Computed properties of LaY3LuP5 (Cm)

LaY3LuP5 was modelled from Y4ScP5 (I4/m) by replacing Sc by Lu, then replacing 25% of the Y by La in an ordered pattern.

We optimised the atoms and lattice with plane-wave r2SCAN in VASP, keeping the symmetry. We then ran LDA (VASP) on the result. For comparison we relaxed it with PBEsol (GPAW) and the machine-learned potential MACE-MPA-0.

Computing times, on virtual CPUs of a shared Intel Xeon server
Method | k-points | One run
r2SCAN (VASP) | 6×6×6 | not given
r2SCAN (GPAW) | 6×6×6 | 17 min on 8 CPUs
PBEsol (GPAW) | 6×6×6 | 7.3 min on 8 CPUs
LDA (VASP) | 6×6×6 | not given
TM (VASP) | 6×6×6 | not given
SCAN (VASP) | 6×6×6 | not given
HSE06 (VASP) | 6×6×6 | not given
MACE-MPA-0 | n/a | under 1 s on 1 CPU
One run is the wall time to compute the 10-atom cell from scratch, at fixed geometry with those k-points, plus any analysis of its bands, orbitals and charges, which differs between methods. HSE06 (VASP) takes its exact exchange from every second k-point along each axis.

The formation energy's elemental references include orthorhombic P. The density of states is a broadened average over interpolated bands, and can be 20% or more from the value at the Fermi level itself. The k-mesh alone can make changes of about 3% in the density of states, so its trend here is hardly resolved.

The crystal is monoclinic (Cm). Its primitive cell in extended XYZ format, in Å:
10
Lattice="4.5277 4.5297 -2.8728 -4.5277 -4.5297 -2.8728 -4.53 4.532 2.8728" pbc="T T T"
P -0.023 0.064 -2.873
P -6.434 0.872 0
P 1.865 3.572 -2.873
P -0.833 2.713 0
P -3.635 1.844 -2.873
Lu -0.017 0.009 0
La -3.631 1.814 0
Y -0.891 2.733 -2.873
Y -1.823 5.414 0
Y -2.698 -0.908 -2.873

Property | r2SCAN | PBEsol | MACE-MPA-0 | LDA
Formation energy (eV/atom) | −1.828 | −1.625 | −1.594 | n/a
Volume per atom (Å³) | 23.58 | 22.59 | 23.41 | n/a
Bulk modulus (GPa) | n/a | n/a | 87 | n/a
Density of states within 0.4 eV of E_F (states/eV per atom) | 0.08 | 0.14 | n/a | 0.14

It has no band gap in r2SCAN, and the states at the Fermi level are mainly P p and Y d. It has none in HSE06 either.

At 0 K, MACE-MPA-0 finds no imaginary vibration in a supercell of 80 atoms.